Monoclinic ZrTa7C8 from first principles

The starting structure is that of TaC (Fm-3m), with 1/8 of the Ta replaced by Zr in one ordered arrangement.

Method
r2SCAN: meta-GGA DFT (VASP), gave the structure
PBEsol: plane-wave DFT (VASP), relaxed for itself
MACE-MPA-0: machine-learned potential, relaxed for itself

Computing times, on virtual CPUs of a shared AMD EPYC server
Method | k-points | One run
r2SCAN (VASP) | 6×11×3 | not given
r2SCAN (GPAW) | 6×11×3 | 15 min on 8 CPUs
PBEsol (VASP) | 6×11×3 | not given
TPSS (VASP) | 6×11×3 | not given
MACE-MPA-0 | n/a | under 1 s on 1 CPU
One run is the wall time to compute the 16-atom cell from scratch, at fixed geometry with those k-points, plus any analysis of its bands, orbitals and charges, which differs between methods.

The formation energy's elemental references include diamond-cubic C. The density of states is a broadened average over interpolated bands, and can be 20% or more from the value at the Fermi level itself. The k-mesh alone can make changes of about 3% in the density of states, so its trend here is hardly resolved.

Structure
The crystal is monoclinic (P2/m). Its primitive cell in extended XYZ format, in Å:
16
Lattice="5.5037 0 -0.0011 0 3.1793 0 -1.8366 0 10.3773" pbc="T T T"
C 0.879 0 6.547
C -0.035 1.59 3.858
C 4.591 0 1.28
C 1.836 1.59 9.091
C 3.702 1.59 6.519
C 2.788 0 3.829
C 1.831 1.59 1.285
C -0.924 0 9.096
Zr 1.834 1.59 5.188
Ta 2.752 0 7.801
Ta 0.915 0 2.575
Ta 0 1.59 0
Ta -0.006 1.59 7.817
Ta -0.918 0 5.189
Ta 3.674 1.59 2.56
Ta 2.752 0 -0.001

Properties
Formation energy (eV/atom): r2SCAN gives −0.778, PBEsol gives −0.715, MACE-MPA-0 gives −0.693
Bulk modulus (GPa): MACE-MPA-0 gives 370
Density of states within 0.4 eV of E_F (states/eV per atom): r2SCAN gives 0.30, PBEsol gives 0.31

Stability
At 0 K, MACE-MPA-0 finds no imaginary vibration in a supercell of 32 atoms.